Relaxed structures: RbCaH2F

In RbCaH2F, every Ca atom was replaced by Mg or Sr. Each began in the structure of RbCaH2F, and the atoms and the lattice relaxed within its symmetry.

RbCaH2F (P4/mmm), relaxed in HSE06 (our DFT code):
{"group": "P4/mmm", "cell": {"a": 4.524, "c": 4.471}, "sites": [["Ca", "1d", 0.5, 0.5, 0.5], ["F", "1c", 0.5, 0.5, 0], ["H", "2e", 0, 0.5, 0.5], ["Rb", "1a", 0, 0, 0]]}

RbCaH2F (P4/mmm), relaxed in LDA (VASP):
{"group": "P4/mmm", "cell": {"a": 4.378, "c": 4.353}, "sites": [["Ca", "1d", 0.5, 0.5, 0.5], ["F", "1c", 0.5, 0.5, 0], ["H", "2e", 0, 0.5, 0.5], ["Rb", "1a", 0, 0, 0]]}

RbCaH2F (P4/mmm), relaxed in r2SCAN-L (VASP):
{"group": "P4/mmm", "cell": {"a": 4.454, "c": 4.467}, "sites": [["Ca", "1d", 0.5, 0.5, 0.5], ["F", "1c", 0.5, 0.5, 0], ["H", "2e", 0, 0.5, 0.5], ["Rb", "1a", 0, 0, 0]]}

RbCaH2F (P4/mmm), relaxed in r2SCAN+D3(BJ) (GPAW):
{"group": "P4/mmm", "cell": {"a": 4.446, "c": 4.457}, "sites": [["Ca", "1d", 0.5, 0.5, 0.5], ["F", "1c", 0.5, 0.5, 0], ["H", "2e", 0, 0.5, 0.5], ["Rb", "1a", 0, 0, 0]]}

RbCaH2F (P4/mmm), relaxed in CAM-B3LYP (our DFT code):
{"group": "P4/mmm", "cell": {"a": 4.508, "c": 4.477}, "sites": [["Ca", "1d", 0.5, 0.5, 0.5], ["F", "1c", 0.5, 0.5, 0], ["H", "2e", 0, 0.5, 0.5], ["Rb", "1a", 0, 0, 0]]}

RbCaH2F (P4/mmm), relaxed in WC (SIESTA):
{"group": "P4/mmm", "cell": {"a": 4.433, "c": 4.444}, "sites": [["Ca", "1d", 0.5, 0.5, 0.5], ["F", "1c", 0.5, 0.5, 0], ["H", "2e", 0, 0.5, 0.5], ["Rb", "1a", 0, 0, 0]]}

RbMgH2F (P4/mmm), relaxed in LDA (VASP):
{"group": "P4/mmm", "cell": {"a": 3.992, "c": 4.019}, "sites": [["F", "1c", 0.5, 0.5, 0], ["H", "2e", 0, 0.5, 0.5], ["Mg", "1d", 0.5, 0.5, 0.5], ["Rb", "1a", 0, 0, 0]]}

RbMgH2F (P4/mmm), relaxed in r2SCAN-L (VASP):
{"group": "P4/mmm", "cell": {"a": 4.045, "c": 4.084}, "sites": [["F", "1c", 0.5, 0.5, 0], ["H", "2e", 0, 0.5, 0.5], ["Mg", "1d", 0.5, 0.5, 0.5], ["Rb", "1a", 0, 0, 0]]}

RbMgH2F (P4/mmm), relaxed in r2SCAN+D3(BJ) (GPAW):
{"group": "P4/mmm", "cell": {"a": 4.038, "c": 4.084}, "sites": [["F", "1c", 0.5, 0.5, 0], ["H", "2e", 0, 0.5, 0.5], ["Mg", "1d", 0.5, 0.5, 0.5], ["Rb", "1a", 0, 0, 0]]}

RbMgH2F (P4/mmm), relaxed in CAM-B3LYP (our DFT code):
{"group": "P4/mmm", "cell": {"a": 4.082, "c": 4.093}, "sites": [["F", "1c", 0.5, 0.5, 0], ["H", "2e", 0, 0.5, 0.5], ["Mg", "1d", 0.5, 0.5, 0.5], ["Rb", "1a", 0, 0, 0]]}

RbMgH2F (P4/mmm), relaxed in WC (SIESTA):
{"group": "P4/mmm", "cell": {"a": 4.049, "c": 4.15}, "sites": [["F", "1c", 0.5, 0.5, 0], ["H", "2e", 0, 0.5, 0.5], ["Mg", "1d", 0.5, 0.5, 0.5], ["Rb", "1a", 0, 0, 0]]}

RbSrH2F (P4/mmm), unstable to distortion according to a learned potential, relaxed in PBEsol (our DFT code):
{"group": "P4/mmm", "cell": {"a": 4.763, "c": 4.678}, "sites": [["F", "1c", 0.5, 0.5, 0], ["H", "2e", 0, 0.5, 0.5], ["Rb", "1a", 0, 0, 0], ["Sr", "1d", 0.5, 0.5, 0.5]]}

RbSrH2F (P4/mmm), unstable to distortion according to a learned potential, relaxed in r2SCAN (our DFT code):
{"group": "P4/mmm", "cell": {"a": 4.792, "c": 4.723}, "sites": [["F", "1c", 0.5, 0.5, 0], ["H", "2e", 0, 0.5, 0.5], ["Rb", "1a", 0, 0, 0], ["Sr", "1d", 0.5, 0.5, 0.5]]}

RbSrH2F (P4/mmm), unstable to distortion according to a learned potential, relaxed in LDA (VASP):
{"group": "P4/mmm", "cell": {"a": 4.673, "c": 4.628}, "sites": [["F", "1c", 0.5, 0.5, 0], ["H", "2e", 0, 0.5, 0.5], ["Rb", "1a", 0, 0, 0], ["Sr", "1d", 0.5, 0.5, 0.5]]}

RbSrH2F (P4/mmm), unstable to distortion according to a learned potential, relaxed in r2SCAN-L (VASP):
{"group": "P4/mmm", "cell": {"a": 4.748, "c": 4.733}, "sites": [["F", "1c", 0.5, 0.5, 0], ["H", "2e", 0, 0.5, 0.5], ["Rb", "1a", 0, 0, 0], ["Sr", "1d", 0.5, 0.5, 0.5]]}

RbSrH2F (P4/mmm), unstable to distortion according to a learned potential, relaxed in r2SCAN+D3(BJ) (GPAW):
{"group": "P4/mmm", "cell": {"a": 4.746, "c": 4.715}, "sites": [["F", "1c", 0.5, 0.5, 0], ["H", "2e", 0, 0.5, 0.5], ["Rb", "1a", 0, 0, 0], ["Sr", "1d", 0.5, 0.5, 0.5]]}

RbSrH2F (P4/mmm), unstable to distortion according to a learned potential, relaxed in CAM-B3LYP (our DFT code):
{"group": "P4/mmm", "cell": {"a": 4.815, "c": 4.733}, "sites": [["F", "1c", 0.5, 0.5, 0], ["H", "2e", 0, 0.5, 0.5], ["Rb", "1a", 0, 0, 0], ["Sr", "1d", 0.5, 0.5, 0.5]]}

RbSrH2F (P4/mmm), unstable to distortion according to a learned potential, relaxed in WC (SIESTA):
{"group": "P4/mmm", "cell": {"a": 4.734, "c": 4.697}, "sites": [["F", "1c", 0.5, 0.5, 0], ["H", "2e", 0, 0.5, 0.5], ["Rb", "1a", 0, 0, 0], ["Sr", "1d", 0.5, 0.5, 0.5]]}

RbSrH2F (P4/mmm), held on the lattice of RbCaH2F, relaxed in HSE06 (our DFT code):
{"group": "P4/mmm", "cell": {"a": 4.524, "c": 4.471}, "sites": [["F", "1c", 0.5, 0.5, 0], ["H", "2e", 0, 0.5, 0.5], ["Rb", "1a", 0, 0, 0], ["Sr", "1d", 0.5, 0.5, 0.5]]}

RbSrH2F (P4/mmm), held on the lattice of RbCaH2F, relaxed in PBEsol (our DFT code):
{"group": "P4/mmm", "cell": {"a": 4.469, "c": 4.424}, "sites": [["F", "1c", 0.5, 0.5, 0], ["H", "2e", 0, 0.5, 0.5], ["Rb", "1a", 0, 0, 0], ["Sr", "1d", 0.5, 0.5, 0.5]]}

RbSrH2F (P4/mmm), held on the lattice of RbCaH2F, relaxed in r2SCAN (our DFT code):
{"group": "P4/mmm", "cell": {"a": 4.492, "c": 4.463}, "sites": [["F", "1c", 0.5, 0.5, 0], ["H", "2e", 0, 0.5, 0.5], ["Rb", "1a", 0, 0, 0], ["Sr", "1d", 0.5, 0.5, 0.5]]}

RbSrH2F (P4/mmm), held on the lattice of RbCaH2F, relaxed in LDA (VASP):
{"group": "P4/mmm", "cell": {"a": 4.378, "c": 4.353}, "sites": [["F", "1c", 0.5, 0.5, 0], ["H", "2e", 0, 0.5, 0.5], ["Rb", "1a", 0, 0, 0], ["Sr", "1d", 0.5, 0.5, 0.5]]}

RbSrH2F (P4/mmm), held on the lattice of RbCaH2F, relaxed in r2SCAN-L (VASP):
{"group": "P4/mmm", "cell": {"a": 4.454, "c": 4.467}, "sites": [["F", "1c", 0.5, 0.5, 0], ["H", "2e", 0, 0.5, 0.5], ["Rb", "1a", 0, 0, 0], ["Sr", "1d", 0.5, 0.5, 0.5]]}

RbSrH2F (P4/mmm), held on the lattice of RbCaH2F, relaxed in r2SCAN+D3(BJ) (GPAW):
{"group": "P4/mmm", "cell": {"a": 4.445, "c": 4.457}, "sites": [["F", "1c", 0.5, 0.5, 0], ["H", "2e", 0, 0.5, 0.5], ["Rb", "1a", 0, 0, 0], ["Sr", "1d", 0.5, 0.5, 0.5]]}

RbSrH2F (P4/mmm), held on the lattice of RbCaH2F, relaxed in CAM-B3LYP (our DFT code):
{"group": "P4/mmm", "cell": {"a": 4.508, "c": 4.477}, "sites": [["F", "1c", 0.5, 0.5, 0], ["H", "2e", 0, 0.5, 0.5], ["Rb", "1a", 0, 0, 0], ["Sr", "1d", 0.5, 0.5, 0.5]]}

RbSrH2F (P4/mmm), held on the lattice of RbCaH2F, relaxed in WC (SIESTA):
{"group": "P4/mmm", "cell": {"a": 4.433, "c": 4.443}, "sites": [["F", "1c", 0.5, 0.5, 0], ["H", "2e", 0, 0.5, 0.5], ["Rb", "1a", 0, 0, 0], ["Sr", "1d", 0.5, 0.5, 0.5]]}
